Crystal record: KVSiO4 (P63)

The starting structure is that of KAlSiO4 (P63), with Al replaced by V.

Method
VASP relaxed the atoms and the lattice in PBE+U, with PBE PAW potentials (O, Si, K_sv, V_pv), a 520 eV cutoff, Gaussian smearing of 0.05 eV, U = 3.25 eV on V d and 5×5×3 k-points along the computed cell's own vectors. r2SCAN was run once at that geometry, with no U, from the same starting spins. The spins are collinear and spin–orbit coupling is left out, so no moment has an orbital part. An atom's moment is the part within a sphere round it, so the atoms' moments needn't add up to the cell's. In a test, such moments on V to Ni lay typically 0.2 to 0.4 μB from measured ordered moments. In a test, a search of spin orders like the one below ended with antiparallel spins for three in four known antiferromagnets, and with parallel ones for seven in eight ferromagnets.

Computing times, on virtual CPUs of a shared server
Method | k-points | Work | Runs | Total CPU time
PBE+U (VASP) | 5×5×3 | 1 cell of 14 atoms, relaxed | 6 | 2.7 h
r2SCAN (VASP) | 5×5×3 | 1 cell of 14 atoms, fixed geometry | 1 | 9.6 min
A total includes any relaxation, mostly from another method's geometry, and further runs for band edges, spin states, other properties or references, whose cells and meshes can differ.

A machine-learned potential finds that the relaxed structure, once disturbed, distorts and gains about 6 meV per atom or more. The PBE+U formation energy is against the pure elements, each relaxed by the same method but with no U on V. It includes the fitted corrections of Wang et al. (2021) that the Materials Project uses: −0.687 eV for each O and −1.700 eV for each V. In a test on known compounds, such values lay typically 0.05 eV per atom from measured enthalpies, and over 0.18 in one case of ten. It doesn't show whether the crystal is stable against other compounds.

Structure
The crystal is hexagonal, P63 (No. 173), with a = 5.381 Å, c = 9.261 Å. These and the sites are of the conventional cell, and the computed one has 14 atoms.

Element | Site | Position | Spin moment in PBE+U (μB) | Spin moment in r2SCAN (μB)
O | 6c | 0.0320, 0.3881, 0.4848 | 0.00 | 0.01
O | 2b | 1/3, 2/3, 0.2526 | 0.00 | 0.01
Si | 2b | 1/3, 2/3, 0.4299 | 0.01 | 0.01
K | 2a | 0, 0, 0.2562 | 0.00 | 0.00
V | 2b | 1/3, 2/3, 0.0476 | 1.87 | 1.82

Results
Property | Method and value
Net spin moment of the 14-atom cell | PBE+U gives 4.00 μB, r2SCAN gives 4.00 μB
Formation energy | PBE+U gives −2.747 eV/atom
Volume | PBE+U gives 16.59 Å³ per atom

In PBE+U the state given has parallel spins, and a gap at the computed k-points. Its spins started with sizes of 3 μB on V. The crystal was first relaxed from a start with parallel spins, and two other patterns of signs were then tried at that geometry. The first state is the one given. The nearest other had antiparallel spins that cancel, and lay within 1 meV per atom of V of it, above or below. So small a difference leaves the true order open. The relaxation kept the symmetry of the atoms and their starting spins. Any distortions of under 0.02 Å were then averaged out.